Relaxed structures: ZnPSe2S

In ZnPSe2S, every P atom was replaced by As or Sb. Each began in the structure of ZnPSe2S, and the atoms and the lattice relaxed within its symmetry.

ZnPSe2S (P-1), relaxed in r2SCAN+D3(BJ):
{"group": "P-1", "cell": {"a": 6.107, "b": 6.183, "c": 7.475, "alpha": 90.66, "beta": 113.81, "gamma": 119.48}, "sites": [["P", "2i", 0.1184, 0.5557, 0.6674], ["S", "2i", 0.4883, 0.5801, 0.7371], ["Se", "2i", 0.1658, 0.9216, 0.7559], ["Se", "2i", 0.1673, 0.7529, 0.2443], ["Zn", "2i", 0.3367, 0.1712, 0.5029]]}

ZnPSe2S (P-1), relaxed in rVV10:
{"group": "P-1", "cell": {"a": 6.207, "b": 6.312, "c": 7.492, "alpha": 65.58, "beta": 66.01, "gamma": 60.92}, "sites": [["P", "2i", 0.449, 0.4442, 0.6713], ["S", "2i", 0.2533, 0.5856, 0.2529], ["Se", "2i", 0.0773, 0.7537, 0.76], ["Se", "2i", 0.3994, 0.0813, 0.7613], ["Zn", "2i", 0.1726, 0.1754, 0.4861]]}

ZnPSe2S (P-1), relaxed in r2SCAN+D4:
{"group": "P-1", "cell": {"a": 6.116, "b": 6.192, "c": 7.531, "alpha": 90.69, "beta": 113.61, "gamma": 119.49}, "sites": [["P", "2i", 0.1174, 0.5552, 0.6659], ["S", "2i", 0.4862, 0.5791, 0.7347], ["Se", "2i", 0.1647, 0.9207, 0.7538], ["Se", "2i", 0.1687, 0.7531, 0.2465], ["Zn", "2i", 0.3363, 0.1709, 0.5026]]}

ZnPSe2S (P-1), relaxed in HSE06+D3(BJ):
{"group": "P-1", "cell": {"a": 6.06, "b": 6.126, "c": 7.3, "alpha": 90.64, "beta": 114.2, "gamma": 119.49}, "sites": [["P", "2i", 0.1206, 0.5567, 0.6708], ["S", "2i", 0.4941, 0.5833, 0.7432], ["Se", "2i", 0.1614, 0.7523, 0.237], ["Se", "2i", 0.1694, 0.9242, 0.7628], ["Zn", "2i", 0.3387, 0.1726, 0.5054]]}

ZnAsSe2S (P-1), relaxed in rVV10:
{"group": "P-1", "cell": {"a": 6.335, "b": 6.438, "c": 7.572, "alpha": 65.34, "beta": 65.57, "gamma": 60.91}, "sites": [["As", "2i", 0.4443, 0.4377, 0.687], ["S", "2i", 0.2287, 0.5897, 0.2529], ["Se", "2i", 0.0621, 0.7709, 0.7652], ["Se", "2i", 0.3965, 0.0622, 0.7636], ["Zn", "2i", 0.1715, 0.1834, 0.4792]]}

ZnAsSe2S (P-1), relaxed in r2SCAN+D4:
{"group": "P-1", "cell": {"a": 6.243, "b": 6.31, "c": 7.588, "alpha": 90.8, "beta": 113.9, "gamma": 119.52}, "sites": [["As", "2i", 0.1269, 0.5607, 0.6804], ["S", "2i", 0.4939, 0.4204, 0.2631], ["Se", "2i", 0.1695, 0.9399, 0.7572], ["Se", "2i", 0.1817, 0.7671, 0.2431], ["Zn", "2i", 0.3378, 0.1746, 0.5017]]}

ZnAsSe2S (P-1), relaxed in HSE06+D3(BJ):
{"group": "P-1", "cell": {"a": 6.18, "b": 6.242, "c": 7.363, "alpha": 90.67, "beta": 114.56, "gamma": 119.51}, "sites": [["As", "2i", 0.13, 0.5621, 0.6852], ["S", "2i", 0.4865, 0.4168, 0.2538], ["Se", "2i", 0.1741, 0.943, 0.7657], ["Se", "2i", 0.1751, 0.7659, 0.2337], ["Zn", "2i", 0.3396, 0.1753, 0.5036]]}

ZnSbSe2S (P-1), relaxed in rVV10:
{"group": "P-1", "cell": {"a": 6.531, "b": 6.655, "c": 7.675, "alpha": 64.59, "beta": 65.25, "gamma": 60.82}, "sites": [["S", "2i", 0.2113, 0.5772, 0.2524], ["Sb", "2i", 0.4359, 0.4297, 0.7105], ["Se", "2i", 0.0328, 0.7862, 0.7616], ["Se", "2i", 0.4093, 0.0352, 0.7638], ["Zn", "2i", 0.1574, 0.1841, 0.5023]]}

ZnSbSe2S (P-1), relaxed in r2SCAN+D4:
{"group": "P-1", "cell": {"a": 6.458, "b": 6.515, "c": 7.642, "alpha": 65.32, "beta": 89.99, "gamma": 60.34}, "sites": [["S", "2i", 0.2071, 0.8409, 0.7384], ["Sb", "2i", 0.4412, 0.1332, 0.2957], ["Se", "2i", 0.0413, 0.5419, 0.2422], ["Se", "2i", 0.4189, 0.7921, 0.2414], ["Zn", "2i", 0.1601, 0.6795, 0.4984]]}

ZnSbSe2S (P-1), relaxed in HSE06+D3(BJ):
{"group": "P-1", "cell": {"a": 6.379, "b": 6.435, "c": 7.414, "alpha": 64.66, "beta": 89.99, "gamma": 60.34}, "sites": [["S", "2i", 0.2113, 0.8317, 0.7487], ["Sb", "2i", 0.4388, 0.1376, 0.2898], ["Se", "2i", 0.0365, 0.5496, 0.2324], ["Se", "2i", 0.4168, 0.797, 0.2325], ["Zn", "2i", 0.1594, 0.6797, 0.4968]]}

ZnAsSe2S (P-1), held on the lattice of ZnPSe2S, relaxed in r2SCAN+D3(BJ):
{"group": "P-1", "cell": {"a": 6.108, "b": 6.182, "c": 7.476, "alpha": 90.67, "beta": 113.8, "gamma": 119.48}, "sites": [["As", "2i", 0.1287, 0.5613, 0.6827], ["S", "2i", 0.4851, 0.4189, 0.2578], ["Se", "2i", 0.1729, 0.9454, 0.7626], ["Se", "2i", 0.1813, 0.7693, 0.2367], ["Zn", "2i", 0.3382, 0.1742, 0.5017]]}

ZnAsSe2S (P-1), held on the lattice of ZnPSe2S, relaxed in rVV10:
{"group": "P-1", "cell": {"a": 6.207, "b": 6.313, "c": 7.491, "alpha": 65.59, "beta": 66.02, "gamma": 60.92}, "sites": [["As", "2i", 0.4455, 0.4367, 0.6881], ["S", "2i", 0.2234, 0.5901, 0.2502], ["Se", "2i", 0.0577, 0.7715, 0.7699], ["Se", "2i", 0.3992, 0.0552, 0.7679], ["Zn", "2i", 0.1682, 0.1809, 0.4846]]}

ZnAsSe2S (P-1), held on the lattice of ZnPSe2S, relaxed in r2SCAN+D4:
{"group": "P-1", "cell": {"a": 6.116, "b": 6.192, "c": 7.529, "alpha": 90.7, "beta": 113.59, "gamma": 119.49}, "sites": [["As", "2i", 0.1276, 0.5608, 0.6812], ["S", "2i", 0.4869, 0.4196, 0.26], ["Se", "2i", 0.1716, 0.9444, 0.7607], ["Se", "2i", 0.1825, 0.7696, 0.2387], ["Zn", "2i", 0.3382, 0.1741, 0.5016]]}

ZnAsSe2S (P-1), held on the lattice of ZnPSe2S, relaxed in HSE06+D3(BJ):
{"group": "P-1", "cell": {"a": 6.059, "b": 6.127, "c": 7.299, "alpha": 90.61, "beta": 114.25, "gamma": 119.48}, "sites": [["As", "2i", 0.1309, 0.5625, 0.6861], ["S", "2i", 0.4798, 0.4161, 0.2506], ["Se", "2i", 0.1761, 0.7678, 0.2292], ["Se", "2i", 0.1769, 0.9483, 0.7693], ["Zn", "2i", 0.3394, 0.1745, 0.5026]]}
